Relaxed structures from a DFT study of Ag on W's site in WSe2 (P63/mmc)

They can include metastable forms and reference structures, such as a clean host or a free molecule. Learned potentials proposed many of the starting structures, and made any amorphous part.

A periodic cell (AgSe36W17, charge +1, atomic moments summing to 1.7 μB), relaxed in r2SCAN+rVV10:
54
Lattice="9.9001 0 0 4.95 8.5737 0 0 0 13.1509" pbc="T T T"
Se 1.833 0.876 1.593
Se 4.972 0.916 1.562
Se 8.123 0.933 1.597
Se 3.309 3.831 1.637
Se 6.619 3.845 1.631
Se 9.874 3.887 1.64
Se 4.968 6.712 1.629
Se 8.306 6.672 1.563
Se 11.533 6.654 1.589
Ag 9.894 1.539 3.245
W 3.406 1.907 3.28
W 6.508 1.933 3.284
W 4.964 4.794 3.285
W 11.555 4.805 3.293
W 8.236 4.865 3.299
W 6.716 7.573 3.275
W 9.911 7.613 3.283
W 13.147 7.592 3.27
Se 1.801 0.905 4.942
Se 8.151 0.947 4.931
Se 3.311 3.828 4.934
Se 6.61 3.839 4.948
Se 4.967 6.718 4.927
Se 4.964 0.917 4.998
Se 9.874 3.926 4.964
Se 8.296 6.698 5.007
Se 11.547 6.675 4.974
Se 3.295 1.904 8.195
Se 6.596 1.904 8.194
Se 9.896 1.904 8.191
Se 4.945 4.765 8.193
Se 8.246 4.762 8.19
Se 11.543 4.759 8.188
Se 6.595 7.619 8.193
Se 9.896 7.621 8.196
Se 13.196 7.62 8.191
W 9.901 3.817 9.85
W 11.553 6.67 9.85
W 1.651 0.957 9.853
W 4.951 0.959 9.853
W 8.255 0.958 9.852
W 3.302 3.818 9.851
W 6.603 3.818 9.85
W 4.952 6.676 9.853
W 8.251 6.671 9.85
Se 3.294 1.905 11.51
Se 6.597 1.906 11.509
Se 9.895 1.906 11.512
Se 4.945 4.764 11.51
Se 8.246 4.762 11.512
Se 11.543 4.761 11.511
Se 6.597 7.619 11.511
Se 9.897 7.617 11.507
Se 13.193 7.62 11.511

A periodic cell (AgSe36W17, atomic moments summing to 0.8 μB), relaxed in r2SCAN+rVV10:
54
Lattice="9.9001 0 0 4.95 8.5737 0 0 0 13.1509" pbc="T T T"
Se 11.489 6.68 1.535
Se 8.114 0.785 1.562
Se 4.898 0.934 1.611
Se 6.616 3.781 1.643
Se 9.905 4.036 1.57
Se 4.965 6.627 1.638
Se 8.24 6.727 1.581
Se 1.648 0.899 1.694
Se 3.26 3.767 1.682
Ag 9.538 2.11 3.202
W 3.321 1.843 3.332
W 6.537 1.827 3.281
W 4.946 4.733 3.301
W 8.258 4.888 3.259
W 11.58 4.91 3.314
W 6.63 7.514 3.324
W 13.132 7.459 3.282
W 9.889 7.618 3.297
Se 8.238 0.848 4.894
Se 6.648 3.77 4.915
Se 9.939 3.955 4.943
Se 1.72 0.842 5.018
Se 4.948 0.926 4.994
Se 3.275 3.781 4.951
Se 4.948 6.627 4.963
Se 8.276 6.664 5.017
Se 11.514 6.718 5.049
Se 3.292 1.908 8.204
Se 6.596 1.906 8.206
Se 9.894 1.909 8.206
Se 4.947 4.761 8.206
Se 8.244 4.764 8.209
Se 11.544 4.764 8.206
Se 6.593 7.623 8.206
Se 9.892 7.628 8.211
Se 13.198 7.625 8.209
W 1.648 0.959 9.869
W 4.947 0.964 9.868
W 8.251 0.961 9.871
W 3.3 3.815 9.868
W 6.599 3.814 9.87
W 9.899 3.817 9.87
W 4.953 6.671 9.869
W 8.245 6.676 9.869
W 11.551 6.675 9.867
Se 3.292 1.906 11.534
Se 6.594 1.906 11.533
Se 9.896 1.908 11.536
Se 4.946 4.761 11.533
Se 8.242 4.766 11.531
Se 11.549 4.766 11.526
Se 6.593 7.625 11.533
Se 9.895 7.625 11.526
Se 13.198 7.621 11.528

A periodic cell (AgSe36W17, atomic moments summing to 0.8 μB), relaxed in r2SCAN+rVV10:
54
Lattice="9.9001 0 0 4.95 8.5737 0 0 0 13.1509" pbc="T T T"
Se 8.162 0.83 1.576
Se 1.722 0.875 1.615
Se 4.945 0.941 1.593
Se 6.638 3.79 1.648
Se 9.906 4.009 1.593
Se 4.966 6.632 1.617
Se 8.272 6.709 1.571
Se 11.509 6.684 1.551
Se 3.258 3.781 1.673
W 3.346 1.836 3.298
W 6.555 1.846 3.287
Ag 9.676 2.07 3.309
W 4.954 4.741 3.29
W 8.265 4.888 3.275
W 11.564 4.906 3.319
W 6.641 7.521 3.277
W 13.148 7.494 3.271
W 9.905 7.634 3.288
Se 8.214 0.866 4.919
Se 3.276 3.782 4.931
Se 6.648 3.788 4.921
Se 4.962 6.647 4.939
Se 1.723 0.873 4.96
Se 4.954 0.939 4.986
Se 9.929 4.038 5.022
Se 8.27 6.697 5.001
Se 11.535 6.732 5.029
Se 3.301 1.901 8.201
Se 6.604 1.9 8.202
Se 9.903 1.902 8.2
Se 4.954 4.757 8.202
Se 8.251 4.76 8.204
Se 11.554 4.759 8.202
Se 6.601 7.618 8.203
Se 9.902 7.621 8.207
Se 13.206 7.619 8.205
W 1.657 0.953 9.866
W 4.956 0.958 9.864
W 8.26 0.955 9.866
W 3.308 3.809 9.864
W 6.607 3.809 9.865
W 9.908 3.812 9.864
W 4.96 6.666 9.865
W 8.254 6.669 9.865
W 11.56 6.669 9.863
Se 3.301 1.901 11.529
Se 6.604 1.9 11.528
Se 9.904 1.904 11.53
Se 4.954 4.755 11.528
Se 8.252 4.759 11.526
Se 11.555 4.759 11.523
Se 6.602 7.618 11.528
Se 9.905 7.619 11.523
Se 13.205 7.616 11.526

A periodic cell (AgSe36W17, charge -1), relaxed in r2SCAN+rVV10:
54
Lattice="9.9001 0 0 4.95 8.5737 0 0 0 13.1509" pbc="T T T"
Se 1.839 0.78 1.488
Se 8.317 6.676 1.533
Se 4.982 0.964 1.603
Se 8.262 0.956 1.608
Se 6.628 3.82 1.631
Se 9.864 3.996 1.585
Se 4.959 6.662 1.604
Se 11.574 6.698 1.603
Se 3.252 3.789 1.659
W 6.705 7.497 3.237
W 3.33 1.819 3.277
W 6.599 1.908 3.264
Ag 10.262 2.122 3.324
W 4.953 4.76 3.272
W 11.488 4.84 3.289
W 8.201 4.92 3.307
W 9.918 7.635 3.273
W 13.205 7.614 3.256
Se 5.007 0.967 4.939
Se 8.289 0.973 4.903
Se 3.264 3.789 4.902
Se 6.609 3.812 4.932
Se 4.966 6.685 4.906
Se 11.587 6.718 4.942
Se 1.806 0.818 4.986
Se 8.285 6.73 5.015
Se 9.851 4.099 5.086
Se 3.298 1.9 8.182
Se 6.601 1.901 8.183
Se 9.901 1.901 8.182
Se 4.944 4.758 8.185
Se 8.243 4.761 8.185
Se 11.549 4.762 8.182
Se 6.595 7.618 8.189
Se 9.899 7.62 8.188
Se 13.199 7.622 8.182
W 4.954 0.958 9.849
W 8.253 0.954 9.849
W 3.299 3.808 9.848
W 6.601 3.809 9.85
W 9.903 3.815 9.845
W 4.949 6.668 9.848
W 8.249 6.667 9.849
W 11.557 6.668 9.848
W 1.655 0.952 9.851
Se 3.299 1.901 11.515
Se 6.602 1.899 11.517
Se 9.9 1.905 11.513
Se 4.944 4.756 11.512
Se 8.248 4.757 11.508
Se 11.547 4.76 11.513
Se 6.596 7.614 11.512
Se 9.901 7.617 11.508
Se 13.198 7.62 11.515

A periodic cell (AgSe36W17, charge -1), relaxed in r2SCAN+rVV10:
54
Lattice="9.9001 0 0 4.95 8.5737 0 0 0 13.1509" pbc="T T T"
Se 1.862 0.791 1.456
Se 9.795 4.014 1.527
Se 4.989 0.957 1.621
Se 3.208 3.807 1.641
Se 6.521 3.834 1.625
Se 8.25 6.676 1.559
Se 11.543 6.713 1.611
Se 8.241 1.029 1.713
Se 4.909 6.733 1.662
W 3.282 1.823 3.248
Ag 10.232 1.901 3.173
W 6.521 1.953 3.32
W 4.881 4.783 3.284
W 11.428 4.826 3.261
W 8.118 4.862 3.278
W 6.683 7.557 3.296
W 9.879 7.612 3.281
W 13.122 7.65 3.317
Se 4.914 0.953 4.947
Se 3.19 3.786 4.887
Se 9.804 3.916 4.938
Se 4.915 6.713 4.933
Se 1.799 0.8 5.043
Se 8.114 0.946 5.03
Se 6.518 3.852 4.959
Se 8.264 6.663 5.001
Se 11.513 6.674 4.958
Se 3.303 1.898 8.187
Se 6.601 1.899 8.183
Se 9.904 1.897 8.183
Se 4.944 4.756 8.186
Se 8.25 4.752 8.183
Se 11.548 4.755 8.181
Se 6.599 7.61 8.187
Se 9.903 7.616 8.187
Se 13.199 7.617 8.181
W 1.659 0.946 9.85
W 8.255 0.95 9.846
W 4.958 0.953 9.85
W 3.3 3.806 9.849
W 6.603 3.806 9.848
W 9.905 3.808 9.848
W 4.95 6.665 9.849
W 8.253 6.661 9.847
W 11.559 6.663 9.848
Se 3.303 1.897 11.514
Se 6.605 1.897 11.514
Se 9.902 1.897 11.513
Se 4.947 4.755 11.512
Se 8.249 4.753 11.509
Se 11.549 4.756 11.514
Se 6.6 7.608 11.509
Se 9.903 7.611 11.509
Se 13.199 7.617 11.514

A periodic cell (AgSe36W17, charge -2, atomic moments summing to 0.8 μB), relaxed in r2SCAN+rVV10:
54
Lattice="9.9001 0 0 4.95 8.5737 0 0 0 13.1509" pbc="T T T"
Se 9.873 4.111 1.443
Se 1.734 0.861 1.541
Se 8.268 0.95 1.629
Se 4.97 0.974 1.557
Se 3.254 3.791 1.633
Se 6.648 3.804 1.636
Se 4.946 6.633 1.591
Se 8.258 6.733 1.556
Se 11.572 6.734 1.606
Ag 10.022 2.258 3.248
W 3.338 1.827 3.251
W 6.564 1.864 3.267
W 4.946 4.746 3.26
W 11.484 4.836 3.252
W 8.271 4.911 3.266
W 6.614 7.539 3.253
W 13.23 7.582 3.272
W 9.89 7.682 3.258
Se 1.697 0.881 4.928
Se 3.248 3.788 4.876
Se 6.643 3.806 4.889
Se 4.954 6.631 4.931
Se 11.56 6.718 4.915
Se 8.219 0.919 4.961
Se 4.957 0.971 4.961
Se 8.253 6.745 4.961
Se 9.866 4.104 5.073
Se 3.293 1.896 8.161
Se 6.597 1.895 8.16
Se 9.896 1.9 8.164
Se 4.943 4.754 8.166
Se 8.241 4.758 8.165
Se 11.546 4.758 8.162
Se 6.591 7.617 8.163
Se 9.895 7.617 8.167
Se 13.197 7.62 8.159
W 1.651 0.948 9.831
W 8.247 0.95 9.829
W 4.949 0.955 9.83
W 3.296 3.802 9.829
W 6.598 3.802 9.83
W 9.899 3.814 9.828
W 4.948 6.666 9.83
W 8.243 6.667 9.829
W 11.555 6.666 9.828
Se 3.293 1.895 11.501
Se 6.599 1.894 11.501
Se 9.895 1.901 11.495
Se 4.944 4.752 11.494
Se 8.242 4.757 11.491
Se 11.548 4.758 11.493
Se 6.593 7.615 11.498
Se 9.897 7.612 11.491
Se 13.195 7.618 11.497

A periodic cell (AgSe36W17, charge -2, atomic moments summing to 0.8 μB), relaxed in r2SCAN+rVV10:
54
Lattice="9.9001 0 0 4.95 8.5737 0 0 0 13.1509" pbc="T T T"
Se 1.763 0.88 1.602
Se 4.937 0.942 1.621
Se 8.104 0.855 1.567
Se 3.31 3.833 1.634
Se 6.624 3.825 1.633
Se 9.907 3.915 1.633
Se 4.97 6.712 1.648
Se 8.294 6.68 1.562
Se 11.524 6.662 1.556
Ag 9.744 1.794 3.287
W 3.344 1.936 3.284
W 6.535 1.915 3.288
W 4.968 4.785 3.285
W 8.246 4.873 3.282
W 11.586 4.86 3.29
W 13.108 7.546 3.279
W 6.727 7.562 3.284
W 9.907 7.576 3.284
Se 4.933 0.94 4.948
Se 3.311 3.834 4.938
Se 6.625 3.826 4.937
Se 4.968 6.714 4.919
Se 1.757 0.88 4.96
Se 8.106 0.862 4.993
Se 9.912 3.926 4.954
Se 8.295 6.677 5.006
Se 11.531 6.671 5.012
Se 3.3 1.907 8.193
Se 6.602 1.905 8.195
Se 9.903 1.907 8.194
Se 4.952 4.766 8.195
Se 8.253 4.764 8.191
Se 11.549 4.762 8.188
Se 6.601 7.624 8.194
Se 9.901 7.626 8.199
Se 13.201 7.623 8.194
W 1.66 0.958 9.86
W 4.956 0.965 9.861
W 8.257 0.959 9.859
W 3.304 3.816 9.859
W 6.609 3.817 9.859
W 9.908 3.82 9.858
W 4.959 6.675 9.86
W 8.254 6.672 9.859
W 11.56 6.669 9.858
Se 3.299 1.906 11.529
Se 6.603 1.904 11.526
Se 9.902 1.907 11.523
Se 4.952 4.763 11.524
Se 8.253 4.762 11.526
Se 11.55 4.762 11.526
Se 6.603 7.625 11.527
Se 9.903 7.62 11.52
Se 13.201 7.623 11.524

A periodic cell (AgSe36W17, charge -3, atomic moments summing to 1.7 μB), relaxed in r2SCAN+rVV10:
54
Lattice="9.9001 0 0 4.95 8.5737 0 0 0 13.1509" pbc="T T T"
Se 1.783 0.878 1.559
Se 4.963 0.933 1.558
Se 8.149 0.89 1.588
Se 6.614 3.811 1.638
Se 9.899 3.965 1.566
Se 4.956 6.678 1.637
Se 8.273 6.683 1.588
Se 11.536 6.69 1.564
Se 3.259 3.787 1.67
W 3.402 1.824 3.285
W 6.506 1.875 3.283
Ag 9.871 1.903 3.3
W 4.949 4.762 3.283
W 8.245 4.851 3.283
W 11.525 4.888 3.288
W 6.671 7.572 3.278
W 9.918 7.634 3.281
W 13.13 7.556 3.28
Se 3.261 3.792 4.906
Se 6.617 3.809 4.923
Se 4.956 6.682 4.926
Se 1.778 0.882 4.988
Se 4.975 0.93 5.006
Se 8.144 0.895 4.994
Se 9.902 3.982 5.018
Se 8.274 6.686 4.974
Se 11.542 6.703 4.999
Se 3.299 1.905 8.19
Se 6.603 1.9 8.188
Se 9.903 1.907 8.194
Se 4.95 4.764 8.196
Se 8.249 4.763 8.19
Se 11.549 4.762 8.185
Se 6.598 7.622 8.188
Se 9.899 7.624 8.198
Se 13.198 7.627 8.185
W 1.659 0.948 9.86
W 4.955 0.964 9.862
W 8.25 0.954 9.86
W 3.299 3.812 9.859
W 6.607 3.806 9.861
W 9.904 3.823 9.86
W 4.952 6.677 9.861
W 8.244 6.669 9.86
W 11.561 6.667 9.858
Se 3.297 1.903 11.533
Se 6.605 1.898 11.537
Se 9.903 1.907 11.525
Se 4.951 4.761 11.526
Se 8.249 4.761 11.529
Se 11.551 4.762 11.53
Se 6.6 7.622 11.534
Se 9.902 7.618 11.521
Se 13.197 7.625 11.531

A periodic cell (AgSe36W17, charge -4, atomic moments summing to 0.8 μB), relaxed in r2SCAN+rVV10:
54
Lattice="9.9001 0 0 4.95 8.5737 0 0 0 13.1509" pbc="T T T"
Se 1.817 0.908 1.556
Se 4.974 0.926 1.56
Se 8.119 0.942 1.641
Se 6.582 3.832 1.643
Se 9.881 3.877 1.63
Se 8.267 6.676 1.599
Se 11.531 6.689 1.584
Se 3.27 3.816 1.657
Se 4.947 6.718 1.668
Ag 9.892 1.52 3.335
W 3.427 1.862 3.279
W 6.454 1.914 3.317
W 4.934 4.787 3.297
W 8.221 4.839 3.29
W 11.528 4.868 3.289
W 6.698 7.593 3.308
W 9.905 7.621 3.298
W 13.099 7.582 3.313
Se 3.261 3.809 4.921
Se 9.885 3.859 4.938
Se 4.951 6.705 4.947
Se 1.814 0.888 5.012
Se 4.945 0.923 5.036
Se 6.587 3.844 4.953
Se 8.28 6.658 4.993
Se 11.524 6.674 5.017
Se 8.052 0.907 5.085
Se 3.301 1.91 8.206
Se 6.604 1.899 8.202
Se 9.907 1.911 8.214
Se 4.953 4.767 8.208
Se 8.25 4.764 8.201
Se 11.549 4.761 8.195
Se 6.6 7.617 8.201
Se 9.903 7.624 8.214
Se 13.194 7.628 8.196
W 1.667 0.942 9.876
W 4.955 0.97 9.879
W 8.249 0.954 9.875
W 3.297 3.817 9.877
W 6.609 3.806 9.878
W 9.904 3.833 9.879
W 4.951 6.681 9.877
W 8.243 6.667 9.878
W 11.564 6.658 9.876
Se 9.907 1.909 11.539
Se 4.954 4.765 11.547
Se 9.906 7.621 11.54
Se 13.197 7.627 11.549
Se 3.299 1.907 11.554
Se 6.606 1.901 11.555
Se 8.247 4.763 11.553
Se 11.55 4.762 11.556
Se 6.601 7.62 11.554

A periodic cell (AgSe36W17, charge -4, atomic moments summing to 0.9 μB), relaxed in r2SCAN+rVV10:
54
Lattice="9.9001 0 0 4.95 8.5737 0 0 0 13.1509" pbc="T T T"
Se 11.537 6.689 1.535
Se 1.777 0.866 1.582
Se 4.955 0.904 1.551
Se 8.133 0.898 1.568
Se 6.583 3.811 1.614
Se 9.892 3.918 1.578
Se 8.27 6.659 1.586
Se 3.243 3.765 1.673
Se 4.951 6.684 1.654
W 3.412 1.797 3.301
W 6.479 1.881 3.261
W 4.934 4.752 3.281
W 8.22 4.817 3.264
W 11.514 4.902 3.278
W 13.091 7.532 3.287
W 6.689 7.562 3.293
W 9.93 7.6 3.281
Ag 9.964 1.759 3.355
Se 3.245 3.775 4.899
Se 6.596 3.802 4.919
Se 4.947 6.671 4.928
Se 4.996 0.904 5.012
Se 8.143 0.889 4.952
Se 9.894 3.905 4.963
Se 8.278 6.638 4.974
Se 11.528 6.673 5.028
Se 1.847 0.829 5.072
Se 3.297 1.904 8.197
Se 6.601 1.901 8.2
Se 9.902 1.91 8.205
Se 4.948 4.766 8.201
Se 8.243 4.763 8.194
Se 11.547 4.76 8.192
Se 6.595 7.616 8.193
Se 9.896 7.626 8.207
Se 13.193 7.627 8.188
W 1.66 0.94 9.867
W 8.249 0.949 9.869
W 4.95 0.967 9.874
W 3.295 3.812 9.87
W 6.603 3.808 9.87
W 9.898 3.833 9.871
W 4.945 6.681 9.869
W 8.238 6.667 9.869
W 11.559 6.661 9.868
Se 3.291 1.902 11.546
Se 9.902 1.909 11.531
Se 4.948 4.765 11.54
Se 8.242 4.763 11.545
Se 11.547 4.762 11.546
Se 6.596 7.62 11.548
Se 9.899 7.618 11.533
Se 13.193 7.627 11.545
Se 6.607 1.898 11.552

A periodic cell (AgSe36W17, atomic moments summing to 0.9 μB), relaxed in r2SCAN+rVV10:
54
Lattice="9.9001 0 0 4.95 8.5737 0 0 0 13.1509" pbc="T T T"
Se 4.897 0.875 1.489
Se 8.252 6.637 1.532
Se 1.792 0.855 1.571
Se 8.023 0.909 1.579
Se 3.228 3.798 1.62
Se 6.543 3.826 1.592
Se 9.815 3.843 1.625
Se 11.462 6.623 1.556
Se 4.901 6.689 1.599
Ag 9.845 1.476 3.209
W 6.383 1.913 3.247
W 6.668 7.535 3.234
W 13.06 7.557 3.242
W 3.403 1.868 3.259
W 4.895 4.768 3.253
W 8.148 4.835 3.264
W 11.491 4.795 3.27
W 9.85 7.593 3.253
Se 1.76 0.887 4.891
Se 8.075 0.947 4.862
Se 3.239 3.8 4.902
Se 6.54 3.818 4.915
Se 9.811 3.882 4.932
Se 4.902 6.704 4.886
Se 4.915 0.873 5.01
Se 11.474 6.648 4.953
Se 8.235 6.663 4.974
Se 3.306 1.909 8.17
Se 6.607 1.911 8.171
Se 9.907 1.909 8.167
Se 4.955 4.77 8.167
Se 8.256 4.765 8.165
Se 11.554 4.764 8.163
Se 6.605 7.624 8.17
Se 9.907 7.624 8.171
Se 13.205 7.626 8.168
W 1.661 0.962 9.83
W 4.962 0.963 9.83
W 8.265 0.962 9.83
W 3.312 3.822 9.827
W 6.612 3.824 9.829
W 9.912 3.82 9.827
W 4.962 6.678 9.829
W 8.262 6.673 9.828
W 11.565 6.673 9.828
Se 3.306 1.91 11.488
Se 6.607 1.91 11.488
Se 9.907 1.91 11.492
Se 4.954 4.769 11.49
Se 8.258 4.764 11.492
Se 11.555 4.763 11.49
Se 6.607 7.623 11.489
Se 9.909 7.62 11.485
Se 13.205 7.623 11.49

A periodic cell (AgSe76W37, charge -2, atomic moments summing to 0.9 μB), relaxed in r2SCAN+rVV10:
114
Lattice="-11.5501 -8.5737 0 -13.2001 5.7158 0 -6.6001 0 -13.1509" pbc="T T T"
Se -16.317 -7.785 -11.617
Se -9.95 -1.936 -11.56
Se -8.328 0.895 -11.573
Se -16.427 3.742 -11.559
Se -24.721 -4.781 -11.542
Se -21.436 -4.755 -11.531
Se -14.931 -4.806 -11.475
Se -18.196 -4.6 -11.522
Se -26.351 -1.934 -11.532
Se -23.089 -1.904 -11.542
Se -13.227 -1.939 -11.535
Se -19.821 -1.822 -11.545
Se -16.5 -1.85 -11.535
Se -24.788 0.939 -11.537
Se -14.834 0.94 -11.545
Se -11.577 0.931 -11.546
Se -21.474 0.983 -11.546
Se -18.156 0.978 -11.541
Se -19.799 3.832 -11.525
W -14.807 -6.779 -9.852
W -26.361 -3.848 -9.871
W -23.088 -3.815 -9.875
W -13.232 -3.836 -9.864
W -19.856 -3.685 -9.855
W -24.724 -0.959 -9.871
W -11.574 -0.978 -9.879
W -8.321 -0.987 -9.9
W -21.463 -0.904 -9.877
W -18.156 -0.905 -9.866
W -14.843 -0.94 -9.868
W -23.141 1.902 -9.876
W -19.815 1.922 -9.88
W -16.47 1.88 -9.872
W -13.2 1.89 -9.873
W -9.937 1.9 -9.9
W -18.045 4.657 -9.883
Ag -17.792 -6.503 -9.768
W -16.573 -3.707 -9.847
Se -8.257 0.931 -8.267
Se -21.444 -4.774 -8.224
Se -14.915 -4.801 -8.23
Se -11.576 -4.775 -8.204
Se -26.326 -1.94 -8.202
Se -23.082 -1.905 -8.207
Se -13.216 -1.93 -8.204
Se -9.933 -1.922 -8.206
Se -19.832 -1.805 -8.19
Se -16.496 -1.829 -8.186
Se -14.83 0.945 -8.197
Se -11.553 0.936 -8.218
Se -21.472 0.987 -8.21
Se -18.162 0.988 -8.205
Se -16.433 3.744 -8.187
Se -19.807 3.84 -8.248
Se -13.167 3.792 -8.203
Se -16.29 -7.793 -8.11
Se -18.207 -4.486 -8.085
Se -18.147 -6.667 -4.966
Se -14.845 -6.669 -4.956
Se -23.1 -3.808 -4.954
Se -19.806 -3.808 -4.957
Se -16.497 -3.809 -4.959
Se -13.2 -3.813 -4.953
Se -9.901 -3.811 -4.952
Se -21.453 -0.952 -4.952
Se -18.151 -0.953 -4.956
Se -14.848 -0.953 -4.954
Se -11.55 -0.953 -4.957
Se -8.25 -0.952 -4.963
Se -4.95 -0.956 -4.956
Se -19.802 1.906 -4.954
Se -16.5 1.905 -4.954
Se -13.2 1.907 -4.957
Se -9.898 1.907 -4.962
Se -14.851 4.766 -4.953
Se -11.549 -6.669 -4.946
W -13.201 -7.621 -3.283
W -21.452 -4.763 -3.289
W -18.149 -4.76 -3.299
W -14.85 -4.764 -3.289
W -11.55 -4.762 -3.284
W -8.251 -4.764 -3.289
W -23.097 -1.906 -3.282
W -19.802 -1.904 -3.29
W -16.5 -1.906 -3.292
W -13.199 -1.906 -3.29
W -9.899 -1.904 -3.292
W -6.601 -1.904 -3.29
W -18.15 0.953 -3.29
W -14.848 0.954 -3.291
W -11.548 0.954 -3.294
W -8.248 0.952 -3.299
W -4.947 0.953 -3.296
W -16.499 3.811 -3.289
W -13.199 3.811 -3.293
Se -14.852 -6.669 -1.621
Se -11.549 -6.668 -1.616
Se -23.101 -3.814 -1.621
Se -19.799 -3.811 -1.628
Se -16.501 -3.811 -1.627
Se -13.2 -3.809 -1.621
Se -9.9 -3.808 -1.621
Se -6.602 -3.811 -1.626
Se -21.448 -0.953 -1.618
Se -18.149 -0.953 -1.627
Se -14.85 -0.952 -1.627
Se -11.548 -0.951 -1.628
Se -4.95 -0.95 -1.626
Se -8.249 -0.95 -1.629
Se -16.499 1.906 -1.627
Se -13.198 1.907 -1.627
Se -9.896 1.903 -1.631
Se -6.599 1.907 -1.635
Se -14.849 4.763 -1.62

A periodic cell (AgSe76W37, charge -3, atomic moments summing to 1.7 μB), relaxed in r2SCAN+rVV10:
114
Lattice="-11.5501 -8.5737 0 -13.2001 5.7158 0 -6.6001 0 -13.1509" pbc="T T T"
Se -16.33 -7.769 -11.61
Se -18.199 -4.561 -11.602
Se -9.96 -1.94 -11.55
Se -16.444 3.756 -11.551
Se -24.726 -4.788 -11.535
Se -21.437 -4.777 -11.516
Se -14.918 -4.805 -11.487
Se -26.349 -1.943 -11.538
Se -23.088 -1.912 -11.535
Se -16.512 -1.853 -11.543
Se -13.234 -1.94 -11.531
Se -19.824 -1.83 -11.548
Se -24.787 0.931 -11.533
Se -14.85 0.938 -11.539
Se -11.591 0.919 -11.547
Se -8.319 0.909 -11.526
Se -21.477 0.98 -11.533
Se -18.168 0.981 -11.534
Se -19.811 3.846 -11.499
W -14.784 -6.763 -9.859
W -26.366 -3.847 -9.865
W -23.092 -3.821 -9.869
W -13.235 -3.84 -9.864
W -19.853 -3.691 -9.869
W -16.553 -3.712 -9.861
W -24.731 -0.974 -9.866
W -11.587 -0.981 -9.868
W -8.35 -0.994 -9.873
W -21.461 -0.914 -9.867
W -18.163 -0.912 -9.866
W -14.861 -0.947 -9.866
W -23.15 1.896 -9.867
W -19.822 1.923 -9.867
W -16.485 1.885 -9.867
W -13.211 1.878 -9.867
W -9.978 1.874 -9.875
W -18.052 4.668 -9.862
Ag -17.804 -6.497 -9.833
Se -21.437 -4.78 -8.226
Se -14.915 -4.802 -8.235
Se -11.584 -4.786 -8.199
Se -26.342 -1.945 -8.19
Se -23.087 -1.914 -8.201
Se -13.231 -1.937 -8.202
Se -9.957 -1.937 -8.187
Se -19.825 -1.831 -8.186
Se -16.51 -1.847 -8.187
Se -14.848 0.939 -8.195
Se -11.585 0.921 -8.192
Se -8.3 0.921 -8.237
Se -21.477 0.98 -8.2
Se -18.168 0.981 -8.199
Se -19.816 3.846 -8.234
Se -16.44 3.752 -8.179
Se -13.173 3.785 -8.199
Se -16.309 -7.783 -8.093
Se -18.199 -4.546 -8.117
Se -18.147 -6.668 -4.966
Se -14.845 -6.669 -4.958
Se -23.1 -3.807 -4.954
Se -19.803 -3.808 -4.96
Se -16.498 -3.81 -4.963
Se -13.199 -3.813 -4.953
Se -9.902 -3.812 -4.951
Se -21.453 -0.953 -4.951
Se -18.151 -0.953 -4.956
Se -14.848 -0.953 -4.954
Se -11.549 -0.954 -4.956
Se -8.249 -0.952 -4.963
Se -4.948 -0.954 -4.959
Se -19.801 1.906 -4.955
Se -16.5 1.906 -4.953
Se -13.199 1.908 -4.955
Se -9.898 1.907 -4.963
Se -14.849 4.767 -4.953
Se -11.548 -6.668 -4.946
W -13.201 -7.62 -3.282
W -21.451 -4.762 -3.288
W -18.149 -4.761 -3.298
W -14.85 -4.763 -3.289
W -11.55 -4.761 -3.281
W -8.251 -4.764 -3.288
W -23.098 -1.906 -3.28
W -19.802 -1.905 -3.289
W -16.5 -1.908 -3.292
W -13.198 -1.907 -3.288
W -9.897 -1.905 -3.29
W -6.599 -1.905 -3.289
W -18.15 0.953 -3.289
W -14.849 0.954 -3.289
W -11.548 0.954 -3.293
W -8.248 0.953 -3.298
W -4.945 0.953 -3.295
W -16.499 3.813 -3.288
W -13.199 3.812 -3.289
Se -14.851 -6.669 -1.618
Se -11.55 -6.668 -1.612
Se -23.099 -3.813 -1.617
Se -19.798 -3.812 -1.625
Se -16.502 -3.812 -1.625
Se -13.202 -3.81 -1.617
Se -9.899 -3.808 -1.616
Se -6.601 -3.81 -1.622
Se -21.448 -0.953 -1.616
Se -18.149 -0.954 -1.625
Se -14.851 -0.953 -1.626
Se -11.548 -0.952 -1.624
Se -8.248 -0.949 -1.627
Se -4.949 -0.95 -1.624
Se -16.499 1.906 -1.624
Se -13.197 1.906 -1.623
Se -9.897 1.903 -1.628
Se -6.598 1.907 -1.632
Se -14.85 4.765 -1.616
